Relaxed structures from a DFT study of interstitial Zn in Y2O3 (Ia-3)

They can include metastable forms and reference structures, such as a clean host or a free molecule. Learned potentials proposed many of the starting structures, and made any amorphous part.

A periodic cell (O96Y64Zn, charge +1, atomic moments summing to 0.8 μB), relaxed in r2SCAN:
161
Lattice="-10.6087 -10.6087 0 -10.6087 0 -10.6087 0 -10.6087 -10.6087" pbc="T T T"
O -12.206 -12.077 -20.161
Zn -20.119 -20.112 -20.111
O -14.9 -14.452 -19.828
O -17.305 -16.953 -19.723
Y -13.603 -15.923 -18.55
Y -12.899 -10.622 -18.558
Y -15.908 -13.259 -18.213
Y -10.584 -7.919 -18.154
O -17.287 -14.87 -17.403
O -14.521 -11.645 -17.407
O -16.952 -19.724 -17.305
O -14.869 -17.403 -17.287
O -11.644 -12.095 -17.289
O -9.212 -9.611 -17.319
O -19.724 -17.305 -16.951
O -14.415 -14.533 -16.955
O -12.093 -9.215 -16.988
Y -13.259 -18.213 -15.908
Y -15.906 -15.907 -15.906
Y -10.609 -15.911 -15.907
Y -18.55 -13.604 -15.923
Y -13.258 -12.921 -15.906
Y -15.907 -10.609 -15.91
Y -10.609 -10.608 -15.885
Y -7.952 -8.31 -15.889
O -14.452 -19.828 -14.9
O -17.403 -17.287 -14.87
O -12.1 -14.536 -14.866
O -9.114 -11.987 -14.856
O -14.412 -9.232 -14.872
O -11.644 -17.407 -14.522
O -19.828 -14.9 -14.451
O -16.955 -14.415 -14.533
O -14.866 -12.101 -14.536
O -9.563 -9.109 -14.511
O -11.651 -6.803 -14.535
O -14.533 -16.956 -14.415
O -9.232 -14.873 -14.411
O -11.988 -11.657 -14.412
O -6.679 -9.566 -14.42
Y -15.923 -18.551 -13.603
Y -10.608 -13.257 -13.596
Y -18.212 -15.909 -13.259
Y -12.92 -15.906 -13.259
Y -13.596 -10.608 -13.257
Y -3.079 -10.608 -13.326
Y -12.921 -5.315 -13.27
Y -8.294 -10.606 -13.249
Y -10.622 -18.559 -12.899
Y -15.905 -13.259 -12.92
Y -5.314 -13.271 -12.921
Y -10.601 -7.948 -12.905
O -12.077 -20.161 -12.206
O -9.215 -16.99 -12.092
O -14.536 -14.867 -12.1
O -20.16 -12.207 -12.078
O -17.288 -11.645 -12.095
O -6.661 -11.648 -12.099
O -11.98 -9.556 -12.097
O -9.224 -6.331 -12.096
O -11.656 -14.413 -11.989
O -9.555 -12.097 -11.98
O -14.856 -9.114 -11.986
O -4.276 -9.11 -11.987
O -6.348 -6.787 -11.985
O -11.662 -3.775 -11.994
O -6.803 -14.536 -11.651
O -14.411 -11.989 -11.657
O -3.775 -11.995 -11.663
O -12.095 -17.29 -11.644
O -17.407 -14.522 -11.644
O -9.107 -9.223 -11.641
O -12.099 -6.661 -11.648
Y -7.92 -18.158 -10.583
Y -15.91 -15.908 -10.609
Y -10.607 -15.886 -10.609
Y -13.256 -13.597 -10.608
Y -18.558 -12.9 -10.622
Y -7.947 -12.905 -10.601
Y -15.884 -10.61 -10.607
Y -10.603 -10.604 -10.603
Y -5.288 -10.614 -10.599
Y -13.248 -8.294 -10.605
Y -2.656 -8.296 -10.631
Y -7.95 -7.606 -10.602
Y -10.599 -5.289 -10.613
Y -13.326 -3.08 -10.607
O -9.109 -14.512 -9.563
O -12.097 -11.981 -9.555
O -17.317 -9.212 -9.611
O -6.777 -9.229 -9.564
O -14.419 -6.679 -9.565
O -3.798 -6.683 -9.574
O -9.122 -3.878 -9.551
O -0.923 -9.254 -9.345
O -9.346 -0.923 -9.254
O -9.611 -17.32 -9.211
O -14.873 -14.412 -9.232
O -16.989 -12.093 -9.215
O -6.331 -12.097 -9.225
O -11.64 -9.108 -9.223
O -9.564 -6.777 -9.229
O -11.986 -14.857 -9.114
O -9.223 -11.641 -9.107
O -14.51 -9.563 -9.109
O -3.877 -9.552 -9.122
O -6.677 -6.34 -9.108
O -11.987 -4.276 -9.109
Y -10.605 -13.25 -8.294
Y -15.888 -7.952 -8.309
Y -5.295 -7.952 -8.303
Y -10.63 -2.656 -8.295
Y -8.309 -15.889 -7.952
Y -7.605 -10.603 -7.951
Y -8.303 -5.295 -7.952
Y -2.997 -5.294 -7.961
Y -18.156 -10.583 -7.921
Y -12.904 -10.602 -7.948
Y -10.602 -7.951 -7.605
Y -5.307 -2.657 -7.612
O -14.535 -11.652 -6.803
O -9.229 -9.565 -6.777
O -11.984 -6.349 -6.787
O -1.385 -6.337 -6.798
O -6.687 -4.257 -6.792
O -9.565 -14.42 -6.679
O -11.648 -12.1 -6.661
O -6.34 -9.109 -6.677
O -4.257 -6.793 -6.687
O -9.574 -3.798 -6.682
O -3.817 -3.923 -6.35
O -6.787 -11.985 -6.349
O -12.096 -9.225 -6.331
O -9.108 -6.678 -6.34
O -6.8 -1.385 -6.338
Y -13.271 -12.922 -5.315
Y -10.613 -10.6 -5.288
Y -7.952 -8.303 -5.295
Y -2.657 -7.612 -5.306
Y -5.308 -5.308 -5.307
Y -0.002 -5.317 -5.315
Y -7.961 -2.997 -5.294
Y -5.316 -0.003 -5.317
O -9.109 -11.988 -4.276
O -6.792 -6.687 -4.257
O -1.504 -3.949 -4.288
O -9.551 -9.123 -3.877
O -6.35 -3.818 -3.923
O -4.288 -1.505 -3.949
O -11.994 -11.663 -3.775
O -6.682 -9.575 -3.798
O -3.923 -6.35 -3.817
Y -10.608 -13.326 -3.079
Y -5.294 -7.962 -2.996
Y -8.295 -10.631 -2.656
Y -7.611 -5.307 -2.656
O -3.949 -4.289 -1.504
O -6.338 -6.8 -1.385
O -9.254 -9.347 -0.922
Y -0.389 -0.391 -0.39
Y -5.317 -5.316 -0.002

A periodic cell (O48Y32Zn, charge +2), relaxed in r2SCAN:
81
Lattice="0 0 -10.6087 0 10.6087 0 10.6087 0 0" pbc="T T T"
O 3.859 1.365 -9.626
O 6.821 3.913 -9.597
O 9.111 9.229 -9.571
O 1.652 6.711 -9.445
O 1.077 3.788 -9.251
O 6.404 6.8 -9.268
O 6.696 1.007 -9.154
O 9.579 1.492 -9.239
O 9.263 6.306 -9.161
O 4.138 8.971 -9.221
O 3.964 4.222 -9.132
O 1.42 9.437 -9.007
Y 5.362 2.64 -8.335
Y 10.47 7.935 -8.298
Y 8.312 0.028 -7.96
Y 2.992 0.161 -7.997
Y 2.352 5.137 -7.956
Y 7.642 5.274 -7.995
Zn 2.679 7.952 -7.988
Y 5.489 7.975 -7.656
Y 10.595 2.66 -7.62
O 3.917 6.484 -6.952
O 1.383 1.079 -6.821
O 9.257 4.291 -6.804
O 6.694 9.603 -6.794
O 4.268 1.515 -6.705
O 6.375 3.809 -6.716
O 1.192 6.925 -6.722
O 9.546 9.111 -6.688
O 3.698 9.207 -6.498
O 9.136 1.387 -6.355
O 6.838 6.68 -6.384
O 1.488 3.932 -6.327
Y 0.015 0.003 -5.323
Y 5.306 0.022 -5.318
Y 2.658 2.314 -5.297
Y 7.981 3.004 -5.319
Y 0.014 5.321 -5.303
Y 5.348 5.295 -5.341
Y 7.966 8.309 -5.289
Y 2.691 7.634 -5.162
O 6.795 1.375 -4.3
O 3.848 3.93 -4.313
O 9.135 6.692 -4.274
O 1.513 9.246 -4.246
O 4.319 6.769 -3.957
O 6.336 9.13 -3.955
O 1.052 1.491 -3.937
O 9.604 3.831 -3.947
O 6.701 4.279 -3.857
O 3.935 1.049 -3.829
O 1.399 6.357 -3.807
O 9.24 9.575 -3.833
Y 5.332 2.654 -3.026
Y 10.6 7.969 -3.01
Y 2.316 0.032 -2.663
Y 7.625 0.002 -2.676
Y 3.03 5.268 -2.683
Y 8.33 5.295 -2.67
Y 0.014 2.647 -2.32
Y 5.352 7.937 -2.339
O 9.252 1.023 -1.491
O 1.412 4.252 -1.514
O 6.714 6.335 -1.515
O 3.948 9.55 -1.536
O 6.347 1.466 -1.397
O 4.293 3.807 -1.409
O 9.618 6.779 -1.392
O 1.023 9.139 -1.393
O 3.829 6.663 -1.099
O 6.819 9.214 -1.072
O 1.499 1.37 -1.033
O 9.16 3.925 -1.042
Y 2.652 8.277 -0.189
Y 7.988 7.596 -0.055
Y -0.001 0.004 -0.002
Y 7.973 2.296 -0.026
Y 2.689 2.986 -0.048
Y 0.035 5.275 -0.03
Y 5.332 5.296 -0.026
Y 5.334 10.592 -0.048

A periodic cell (O96Y64Zn), relaxed in r2SCAN:
161
Lattice="-10.6087 -10.6087 0 -10.6087 0 -10.6087 0 -10.6087 -10.6087" pbc="T T T"
Y -15.91 -15.942 -21.176
O -12.079 -11.994 -20.165
O -14.872 -14.421 -19.822
O -17.291 -16.982 -19.709
Y -13.607 -15.912 -18.551
Y -12.911 -10.614 -18.566
Y -15.917 -13.256 -18.208
Y -10.567 -7.992 -18.245
O -17.303 -14.864 -17.411
O -14.535 -11.646 -17.406
O -9.212 -9.596 -17.399
O -16.968 -19.701 -17.298
O -14.878 -17.406 -17.287
O -11.652 -12.116 -17.291
O -19.702 -17.304 -16.971
O -12.084 -9.251 -16.969
O -14.425 -14.536 -16.947
Y -15.881 -21.103 -15.936
Y -13.258 -18.205 -15.913
Y -15.924 -15.908 -15.91
Y -10.623 -15.92 -15.914
Y -18.581 -13.601 -15.918
Y -13.271 -12.914 -15.911
Y -10.615 -10.614 -15.912
Y -7.965 -8.3 -15.904
Y -10.592 -5.335 -15.924
O -14.392 -19.805 -14.857
O -17.413 -17.281 -14.876
O -12.118 -14.538 -14.882
O -9.142 -11.988 -14.875
O -14.412 -9.223 -14.876
O -11.651 -17.414 -14.534
O -16.969 -14.41 -14.544
O -14.882 -12.089 -14.541
O -9.577 -9.122 -14.534
O -11.65 -6.801 -14.538
O -14.54 -16.948 -14.423
O -19.841 -14.867 -14.427
O -9.273 -14.896 -14.428
O -11.999 -11.652 -14.419
O -6.695 -9.524 -14.421
Y -15.919 -18.55 -13.596
Y -10.624 -13.265 -13.61
Y -18.234 -15.909 -13.271
Y -12.917 -15.918 -13.268
Y -13.612 -10.602 -13.266
Y -8.293 -10.613 -13.261
Y -12.94 -5.284 -13.275
Y -3.023 -10.61 -13.241
Y -10.607 -18.572 -12.917
Y -15.919 -13.256 -12.929
Y -10.616 -7.954 -12.92
Y -5.359 -13.22 -12.615
O -11.977 -20.193 -12.11
O -9.212 -16.975 -12.12
O -14.541 -14.867 -12.145
O -17.289 -11.645 -12.095
O -11.995 -9.56 -12.105
O -9.245 -6.343 -12.106
O -11.648 -14.433 -12.013
O -20.165 -12.107 -11.986
O -9.582 -12.105 -11.986
O -6.739 -11.597 -11.976
O -14.876 -9.105 -11.987
O -4.268 -9.114 -11.98
O -6.374 -6.803 -12
O -11.659 -3.805 -11.99
O -12.092 -17.302 -11.651
O -17.418 -14.531 -11.672
O -14.42 -11.983 -11.668
O -9.121 -9.231 -11.659
O -12.118 -6.674 -11.663
O -6.822 -14.551 -11.518
O -3.806 -11.969 -11.537
Y -7.942 -18.239 -10.614
Y -15.922 -15.913 -10.637
Y -10.576 -15.914 -10.647
Y -13.261 -13.608 -10.642
Y -18.548 -12.919 -10.602
Y -7.995 -12.887 -10.551
Y -21.204 -10.619 -10.609
Y -15.902 -10.619 -10.603
Y -10.62 -10.604 -10.619
Y -5.319 -10.565 -10.554
Y -13.261 -8.295 -10.612
Y -2.644 -8.324 -10.624
Y -7.971 -7.608 -10.618
Y -10.617 -5.304 -10.616
Y -13.24 -3.011 -10.576
O -3.857 -6.733 -9.66
O -9.12 -14.538 -9.556
O -12.111 -11.989 -9.58
O -17.402 -9.249 -9.559
O -9.115 -3.926 -9.575
O -6.823 -9.214 -9.54
O -14.411 -6.69 -9.546
O -9.551 -17.416 -9.253
O -14.864 -14.445 -9.315
O -11.944 -14.88 -9.199
O -16.924 -12.122 -9.205
O -6.354 -12.086 -9.19
O -11.645 -9.104 -9.237
O -1.035 -9.129 -9.239
O -9.571 -6.792 -9.233
O -9.246 -11.633 -9.099
O -14.528 -9.569 -9.115
O -3.921 -9.557 -9.094
O -6.691 -6.34 -9.127
O -11.983 -4.266 -9.105
O -9.208 -1.045 -9.109
Y -10.613 -13.273 -8.327
Y -15.907 -7.962 -8.3
Y -5.313 -7.952 -8.32
Y -10.602 -2.652 -8.307
Y -2.871 -5.416 -8.107
Y -8.303 -15.918 -7.961
Y -12.895 -10.597 -7.965
Y -8.297 -5.304 -7.966
Y -18.191 -10.639 -7.94
Y -7.625 -10.596 -7.925
Y -10.609 -7.949 -7.61
Y -5.203 -2.703 -7.615
O -14.485 -11.629 -6.769
O -9.232 -9.546 -6.772
O -1.315 -6.409 -6.83
O -11.99 -6.346 -6.802
O -6.654 -4.292 -6.791
O -9.583 -14.43 -6.688
O -11.577 -12.062 -6.725
O -6.354 -9.089 -6.673
O -4.193 -6.845 -6.736
O -3.452 -4 -6.68
O -9.58 -3.823 -6.697
O -9.116 -6.674 -6.353
O -6.803 -11.976 -6.327
O -12.103 -9.217 -6.348
O -6.756 -1.389 -6.288
Y -13.121 -13.037 -5.454
Y -5.221 -5.398 -5.429
Y -10.622 -10.586 -5.288
Y -5.302 -10.593 -5.309
Y -7.955 -8.271 -5.293
Y -2.609 -7.634 -5.321
Y -8.038 -2.986 -5.318
Zn -5.109 -2.789 -4.721
O -9.135 -11.98 -4.257
O -6.766 -6.615 -4.28
O -1.448 -3.953 -4.269
O -9.557 -9.107 -3.919
O -3.911 -6.353 -3.854
O -12.054 -11.693 -3.844
O -6.678 -9.536 -3.805
O -6.581 -3.588 -3.696
O -4.585 -1.245 -3.653
Y -10.615 -13.261 -2.997
Y -5.293 -7.935 -3.002
Y -8.291 -10.608 -2.653
Y -7.619 -5.28 -2.632
O -6.342 -6.788 -1.381
O -3.93 -4.275 -1.431
O -9.109 -9.239 -1.044

A periodic cell (O48Y32Zn), relaxed in r2SCAN:
81
Lattice="0 0 -10.6087 0 10.6087 0 10.6087 0 0" pbc="T T T"
Y 10.577 0.005 -10.555
Y 10.605 5.318 -10.585
Y 7.963 7.639 -10.578
Y 2.634 8.302 -10.606
O 3.794 1.379 -9.611
O 6.79 3.918 -9.604
O 1.479 6.702 -9.554
O 9.088 9.254 -9.536
O 6.679 0.992 -9.291
O 9.541 1.516 -9.183
O 1.042 3.825 -9.223
O 3.899 4.305 -9.163
O 6.351 6.774 -9.236
O 4.258 9.102 -9.249
O 9.225 6.351 -9.094
O 1.377 9.579 -9.102
Y 5.276 2.673 -8.505
Y 10.579 7.994 -8.291
Y 3.013 0.002 -7.973
Y 2.302 5.319 -7.957
Y 7.607 5.287 -7.956
Y 8.204 0.111 -7.842
Y 0.035 2.645 -7.588
Y 5.296 7.906 -7.642
O 1.428 1.038 -6.796
O 9.242 4.285 -6.764
O 3.919 6.327 -6.78
O 6.649 9.404 -6.776
O 4.23 1.516 -6.681
O 6.26 3.858 -6.698
O 1.034 6.819 -6.681
O 9.554 9.153 -6.671
Zn 6.34 1.704 -6.406
O 3.763 9.188 -6.371
O 1.509 3.941 -6.336
O 6.819 6.634 -6.342
O 9.302 1.435 -6.221
Y 2.656 2.315 -5.289
Y 0.04 5.342 -5.295
Y 5.317 5.312 -5.288
Y 2.64 7.583 -5.295
Y 7.982 8.272 -5.317
Y 0.053 10.589 -5.296
Y 8.139 3.08 -5.218
Y 5.184 10.359 -5.187
O 6.792 1.397 -4.234
O 3.825 3.925 -4.249
O 9.14 6.682 -4.243
O 1.538 9.216 -4.223
O 1.058 1.496 -3.897
O 9.664 3.869 -3.87
O 4.264 6.814 -3.917
O 6.38 9.058 -3.896
O 3.923 1.013 -3.798
O 6.734 4.27 -3.801
O 1.39 6.35 -3.794
O 9.253 9.557 -3.804
Y 5.319 2.648 -3.008
Y 0.01 7.968 -2.974
Y 7.633 10.601 -2.655
Y 2.287 0.005 -2.617
Y 3.004 5.302 -2.648
Y 8.328 5.331 -2.615
Y 0.022 2.653 -2.273
Y 5.309 7.929 -2.282
O 9.236 1.039 -1.49
O 1.386 4.279 -1.482
O 6.695 6.348 -1.484
O 3.91 9.534 -1.525
O 6.346 1.482 -1.42
O 4.268 3.806 -1.383
O 9.569 6.819 -1.352
O 1.02 9.133 -1.347
O 6.8 9.22 -1.06
O 1.476 1.387 -1.009
O 9.131 3.933 -1.027
O 3.805 6.678 -1.036
Y 5.299 10.584 -0.054
Y 7.961 2.283 -0.024
Y 2.628 3.021 -0.014
Y 5.307 5.318 -0.027

A periodic cell (O96Y64Zn), relaxed in r2SCAN:
161
Lattice="-10.6087 -10.6087 0 -10.6087 0 -10.6087 0 -10.6087 -10.6087" pbc="T T T"
Y -10.645 -10.604 -21.17
O -12.139 -11.965 -20.148
O -14.872 -14.446 -19.851
O -17.284 -16.961 -19.725
Y -13.598 -15.933 -18.568
Y -13.024 -10.503 -18.456
Y -15.917 -13.311 -18.258
Y -10.581 -7.967 -18.201
O -17.294 -14.893 -17.398
O -14.569 -11.813 -17.382
O -9.184 -9.569 -17.407
O -16.941 -19.729 -17.292
O -14.866 -17.427 -17.293
O -11.675 -12.068 -17.278
O -19.712 -17.281 -16.952
O -14.407 -14.59 -16.955
O -11.927 -9.173 -16.835
Y -13.255 -18.231 -15.919
Y -15.903 -15.924 -15.917
Y -18.576 -13.625 -15.915
Y -13.243 -12.953 -15.925
Y -10.572 -10.629 -15.908
Y -7.948 -8.305 -15.911
Y -16.015 -10.85 -15.806
O -14.416 -19.848 -14.893
O -17.411 -17.285 -14.872
O -12.088 -14.556 -14.867
O -9.089 -12.007 -14.85
O -14.424 -9.214 -14.818
O -11.647 -17.418 -14.537
O -16.948 -14.405 -14.539
O -14.841 -12.154 -14.499
O -9.547 -9.117 -14.52
O -11.555 -6.736 -14.484
O -14.528 -16.963 -14.422
O -19.832 -14.852 -14.412
O -9.225 -14.889 -14.421
O -11.973 -11.672 -14.41
O -6.678 -9.572 -14.425
Y -15.912 -18.568 -13.623
Y -10.601 -13.275 -13.601
Y -18.219 -15.91 -13.269
Y -12.91 -15.925 -13.265
Y -13.584 -10.619 -13.251
Y -8.296 -10.617 -13.264
Y -2.995 -10.616 -13.282
Y -12.899 -5.274 -13.229
Y -10.608 -18.573 -12.913
Y -15.915 -13.274 -12.889
Y -5.3 -13.281 -12.933
Y -10.585 -7.96 -12.895
O -11.989 -20.185 -12.101
O -9.227 -16.964 -12.102
O -14.53 -14.871 -12.108
O -17.295 -11.652 -12.103
O -6.694 -11.693 -12.139
O -11.98 -9.564 -12.106
O -9.23 -6.328 -12.1
O -11.647 -14.431 -11.984
O -20.193 -12.088 -11.968
O -9.569 -12.107 -11.985
O -14.865 -9.125 -11.976
O -4.269 -9.124 -12.044
O -6.347 -6.794 -12.001
O -11.653 -3.788 -11.97
O -12.095 -17.299 -11.66
O -6.796 -14.556 -11.655
O -17.421 -14.527 -11.658
O -3.815 -12.001 -11.688
O -14.415 -11.994 -11.642
O -9.117 -9.232 -11.65
O -12.095 -6.679 -11.64
Y -5.309 -10.639 -10.671
Y -7.954 -18.228 -10.607
Y -15.923 -15.883 -10.639
Y -10.609 -15.93 -10.607
Y -13.25 -13.614 -10.609
Y -18.584 -12.907 -10.599
Y -7.957 -12.935 -10.622
Y -15.908 -10.613 -10.607
Y -10.606 -10.618 -10.612
Y -13.255 -8.307 -10.607
Y -2.653 -8.33 -10.641
Y -7.99 -7.587 -10.64
Y -15.905 -5.323 -10.621
Y -10.617 -5.284 -10.593
Y -13.267 -2.971 -10.588
O -9.117 -14.543 -9.571
O -12.096 -11.996 -9.57
O -17.399 -9.237 -9.568
O -6.825 -9.232 -9.626
O -14.416 -6.697 -9.57
O -3.829 -6.682 -9.618
O -9.131 -3.909 -9.558
O -6.353 -12.11 -9.253
O -3.94 -9.615 -9.293
O -9.555 -17.41 -9.228
O -14.867 -14.428 -9.235
O -16.955 -12.115 -9.236
O -11.643 -9.124 -9.233
O -1.079 -9.094 -9.185
O -9.578 -6.788 -9.233
O -6.72 -6.303 -9.178
O -11.99 -14.885 -9.112
O -9.228 -11.657 -9.124
O -14.527 -9.575 -9.114
O -11.992 -4.25 -9.105
O -9.237 -1.035 -9.103
Y -5.349 -7.934 -8.536
Y -10.606 -13.267 -8.311
Y -15.906 -7.966 -8.303
Y -10.643 -2.617 -8.287
Y -8.292 -15.921 -7.967
Y -18.207 -10.613 -7.955
Y -12.91 -10.614 -7.958
Y -7.614 -10.609 -7.985
Y -8.314 -5.287 -7.957
Y -3.013 -5.316 -7.962
Y -10.604 -7.963 -7.616
Y -5.304 -2.659 -7.614
O -14.529 -11.66 -6.808
O -9.226 -9.575 -6.806
O -11.979 -6.36 -6.803
O -1.377 -6.32 -6.764
O -6.686 -4.264 -6.798
O -9.557 -14.415 -6.692
O -11.64 -12.11 -6.69
O -6.397 -9.079 -6.705
O -4.353 -6.742 -6.709
O -9.581 -3.801 -6.678
O -6.845 -12.019 -6.381
O -12.091 -9.24 -6.35
Zn -4.308 -8.86 -6.405
O -9.111 -6.684 -6.351
O -3.8 -3.93 -6.354
O -6.792 -1.388 -6.349
Y -10.572 -15.872 -5.303
Y -13.252 -12.921 -5.314
Y -10.595 -10.615 -5.312
Y -7.962 -8.298 -5.301
Y -10.605 -5.315 -5.305
Y -5.299 -5.297 -5.295
Y -7.955 -3.006 -5.304
Y -5.301 -0.008 -5.311
Y -2.468 -7.538 -5.215
O -9.099 -11.987 -4.25
O -6.777 -6.698 -4.258
O -1.483 -3.916 -4.254
O -9.567 -9.12 -3.923
O -6.355 -3.82 -3.925
O -4.255 -1.508 -3.942
O -11.977 -11.649 -3.823
O -6.688 -9.597 -3.809
O -3.879 -6.344 -3.808
Y -10.609 -13.242 -2.984
Y -5.291 -7.968 -2.997
Y -7.61 -5.32 -2.653
Y -8.322 -10.602 -2.624
O -3.922 -4.266 -1.49
O -6.345 -6.814 -1.38
O -9.133 -9.229 -1.02

A periodic cell (O48Y32Zn, charge -2), relaxed in r2SCAN:
81
Lattice="0 0 -10.6087 0 10.6087 0 10.6087 0 0" pbc="T T T"
Y 5.191 0.007 -10.59
Y 2.697 8.235 -10.57
O 6.818 3.924 -9.582
O 1.502 6.633 -9.568
O 3.774 1.394 -9.536
O 9.098 9.187 -9.475
O 9.557 1.455 -9.326
O 1.09 3.784 -9.264
O 6.344 6.782 -9.262
O 9.245 6.333 -9.184
O 4.26 9.12 -9.201
O 6.67 1.035 -9.123
O 3.961 4.257 -9.149
O 1.358 9.518 -9.14
Y 5.324 2.649 -8.322
Y 0.001 7.932 -8.327
Y 8.318 0.002 -7.996
Y 2.341 5.292 -7.996
Y 7.633 5.328 -8.016
Y 2.983 10.582 -7.996
Y 10.604 2.656 -7.707
Y 5.344 7.948 -7.653
O 1.433 1.124 -6.92
O 9.238 4.264 -6.844
O 3.977 6.32 -6.839
O 6.701 9.559 -6.811
O 4.324 1.444 -6.734
O 6.371 3.802 -6.703
O 1.061 6.782 -6.719
O 9.605 9.11 -6.659
O 9.167 1.396 -6.45
O 1.502 3.959 -6.414
O 6.848 6.7 -6.369
O 3.821 9.198 -6.384
Y 0.157 0.038 -5.456
Y 2.735 2.38 -5.406
Y 7.983 2.923 -5.312
Y 0.004 5.308 -5.338
Y 5.367 5.31 -5.322
Y 2.666 7.563 -5.338
Y 7.968 8.33 -5.336
Y 5.285 10.588 -5.321
O 1.559 9.197 -4.411
O 6.718 1.376 -4.286
O 3.858 3.954 -4.31
O 9.124 6.738 -4.285
O 1.199 1.731 -4.098
O 9.569 3.821 -3.976
O 4.271 6.768 -3.952
O 3.925 1.035 -3.856
O 1.398 6.297 -3.853
O 6.342 9.059 -3.92
O 6.705 4.234 -3.846
Y 5.284 2.64 -3.042
Zn 9.857 10.518 -3.015
Y 0.009 7.953 -2.912
Y 2.994 5.278 -2.679
Y 8.339 5.265 -2.683
Y 2.212 10.59 -2.704
Y 7.329 10.516 -2.507
Y 0.038 2.596 -2.39
Y 5.234 7.922 -2.291
O 9.054 9.153 -1.674
O 9.027 1.192 -1.612
O 6.712 6.336 -1.56
O 1.398 4.222 -1.53
O 3.89 9.572 -1.521
O 4.268 3.804 -1.413
O 9.678 6.574 -1.449
O 6.217 1.499 -1.345
O 1.248 8.875 -1.346
O 9.12 3.891 -1.058
O 3.826 6.628 -1.054
O 1.498 1.353 -1.033
O 6.513 9.151 -0.9
Y 10.485 10.405 -0.262
Y 8.084 7.718 -0.215
Y 7.945 2.302 -0.031
Y 2.652 2.969 -0.043
Y 0.008 5.236 -0.024
Y 5.36 5.3 -0.031
